Monoclinic Sc8P2As2BiSb3 from first principles

This crystal was modelled from Sc4PAsBi2 (P2/m) by rearranging the As and Bi atoms into a pattern of space group C2/m, then replacing 75% of the Bi by Sb in an ordered pattern.

r2SCAN: meta-GGA DFT (VASP), gave the structure
PBEsol: plane-wave DFT (VASP), relaxed for itself
PET-OMat-S: machine-learned potential, relaxed for itself

Computing times, on virtual CPUs of a shared Intel Xeon server
Method | k-points | One run
r2SCAN (VASP) | 5×5×5 | 5.8 min on 8 CPUs
PBEsol (VASP) | 5×5×5 | 3.5 min on 6 CPUs
HSE06 (VASP) | 3×3×3 | 34 min on 16 CPUs
PET-OMat-S | n/a | under 1 s on 1 CPU
One run is the wall time to compute the 16-atom cell from scratch, at fixed geometry with those k-points, plus any analysis of its bands, orbitals and charges, which differs between methods.

The formation energy's elemental references include orthorhombic P.

data_Sc8P2As2BiSb3
_symmetry_space_group_name_H-M 'C2/m'
_symmetry_Int_Tables_number 12
_cell_length_a 11.329
_cell_length_b 11.325
_cell_length_c 7.957
_cell_angle_alpha 90
_cell_angle_beta 134.61
_cell_angle_gamma 90
loop_
_atom_site_label
_atom_site_fract_x
_atom_site_fract_y
_atom_site_fract_z
P1 0 0.5 0.5
P2 0 0.5 0
Sc1 0 0.262 0.5
Sc2 0 0.2599 0
Sc3 0.2699 0 0.0217
Sc4 0.2726 0 0.5207
As1 0.25 0.25 0
Sb1 0.25 0.25 0.5
Sb2 0 0 0
Bi1 0 0 0.5

Property | r2SCAN | PBEsol | PET-OMat-S
Formation energy (eV/atom) | −1.300 | −1.148 | −1.100
Volume per atom (Å³) | 22.71 | 21.85 | 22.75
Bulk modulus (GPa) | n/a | n/a | 75

It has no band gap in r2SCAN.

At 0 K, PET-OMat-S finds no imaginary vibration at the zone centre. Its r2SCAN energy of mixing from Sc4PAsBi2 and Sc4PAsSb2 in the Imma structure is −5 meV/atom.